Relaxed structures: TiMoSe4

Sheets with different numbers of (100) layers were taken from layered TiMoSe4, stacked as in the bulk. Indices refer to the conventional cell of the ordered crystal (Pmma). On the hexagonal axes of the simpler crystal in which Ti and Mo aren't told apart, (100) is of the type {0001}. Each sheet stands free in vacuum, and its atoms and in-plane lattice relaxed.

TiMoSe4 (Pmma), relaxed in PBE+D3(BJ) (VASP):
{"group": "Pmma", "cell": {"a": 12.422, "b": 3.329, "c": 5.861}, "sites": [["Mo", "2e", 0.25, 0, 0.661], ["Se", "4i", 0.1164, 0, 0.33], ["Se", "4j", 0.1187, 0.5, 0.828], ["Ti", "2f", 0.25, 0.5, 0.1704]]}

A sheet of TiMoSe4 (Pmma), 1 layer, relaxed in PBE+D3(BJ) (VASP):
6
Lattice="3.3324 0 0 0 5.8516 0 0 0 16.3138" pbc="T T F"
Se 1.666 1.011 6.512
Se 0 3.923 6.486
Mo 0 1.981 8.157
Ti 1.666 4.846 8.157
Se 1.666 1.011 9.802
Se 0 3.923 9.828

A sheet of TiMoSe4 (Pmma), 2 layers, relaxed in PBE+D3(BJ) (VASP):
12
Lattice="3.328 0 0 0 5.848 0 0 0 22.5112" pbc="T T F"
Se 0 3.905 6.443
Se 1.664 1 6.475
Mo 0 1.97 8.129
Ti 1.664 4.827 8.115
Se 1.664 0.986 9.754
Se 0 3.905 9.786
Se 0 1.943 12.725
Se 1.664 4.862 12.757
Ti 1.664 1.021 14.396
Mo 0 3.877 14.383
Se 1.664 4.848 16.036
Se 0 1.942 16.068

A sheet of TiMoSe4 (Pmma), 4 layers, relaxed in PBE+D3(BJ) (VASP):
24
Lattice="3.3274 0 0 0 5.8491 0 0 0 34.9061" pbc="T T F"
Se 1.664 1.006 6.426
Se 0 3.911 6.395
Mo 0 1.973 8.082
Ti 1.664 4.838 8.065
Se 1.664 0.991 9.706
Se 0 3.91 9.735
Se 0 1.935 12.663
Se 1.664 4.849 12.697
Ti 1.664 1.009 14.329
Mo 0 3.87 14.331
Se 0 1.936 15.995
Se 1.664 4.85 15.962
Se 1.664 0.999 18.944
Se 0 3.913 18.911
Mo 0 1.979 20.575
Ti 1.664 4.84 20.577
Se 1.664 1 22.209
Se 0 3.914 22.243
Se 0 1.939 25.171
Se 1.664 4.858 25.2
Ti 1.664 1.011 26.841
Mo 0 3.876 26.824
Se 0 1.939 28.511
Se 1.664 4.843 28.48
